Ti5VCN5 (P3m1)

Ti5VCN5 was built from Ti5NbCN5 (P3m1; itself made from TiN by substitution) by replacing Nb by V.

The geometry is from r2SCAN (our DFT code, 500 eV cutoff) under symmetry constraints. Values from the hybrid HSE06 (our DFT code), PBEsol (our DFT code) and the machine-learned potential SevenNet-0 follow a separate relaxation.

Computing times, on virtual CPUs of a shared AMD EPYC server
Method | k-points | One run
r2SCAN (our DFT code) | 13×13×2 | 68 s on 1 CPU
r2SCAN (VASP) | 13×13×2 | not given
PBEsol (our DFT code) | 13×13×2 | 39 s on 1 CPU
r2SCAN+D3(BJ)-ATM (our DFT code) | 13×13×2 | 44 s on 1 CPU
HSE06 (our DFT code) | 12×12×2 | 90 s on 4 CPUs
HSE03 (our DFT code) | 12×12×2 | 93 s on 4 CPUs
SevenNet-0 | n/a | under 1 s on 1 CPU
One run is the wall time to compute the 12-atom cell from scratch, at fixed geometry with those k-points, plus any analysis of its bands, orbitals and charges, which differs between methods.

The formation energy's elemental references include diamond-cubic C. HSE06 tends to make a metal's bands too wide and its moments too large, so a GGA is often nearer to measurement. The density of states is a broadened average over interpolated bands, and can be 20% or more from the value at the Fermi level itself.

The crystal is trigonal (P3m1). Its primitive cell in extended XYZ format, in Å:
12
Lattice="2.9906 0 0 -1.4953 2.5899 0 0 0 14.6204" pbc="T T T"
C 0 0 3.669
N 1.495 0.863 1.163
N 0 1.727 6.181
N 1.495 0.863 8.583
N 0 0 10.925
N 0 1.727 13.347
Ti 0 0 14.568
Ti 0 1.727 2.446
Ti 1.495 0.863 4.888
Ti 0 0 7.404
Ti 1.495 0.863 12.131
V 0 1.727 9.728

Property | r2SCAN | HSE06 | PBEsol | SevenNet-0
Formation energy (eV/atom) | −1.679 | −1.585 | −1.643 | −1.502
Volume per atom (Å³) | 9.44 | 9.26 | 9.24 | 9.65
Bulk modulus (GPa) | n/a | n/a | 301 | 262
Density of states within 0.4 eV of E_F (states/eV per atom) | 0.43 | 0.32 | 0.43 | n/a
Shear modulus (GPa) | n/a | n/a | 203 | 121
Debye temperature from elasticity (K) | n/a | n/a | 947 | 743
Highest phonon at Γ (cm⁻¹) | n/a | n/a | 683 | 615

It has no band gap in r2SCAN, and the states at the Fermi level are mainly Ti d and V d. It has none in HSE06 or HSE03 either.

At 0 K, PBEsol finds an imaginary vibration in a supercell of 600 atoms, which may only come from too few k-points.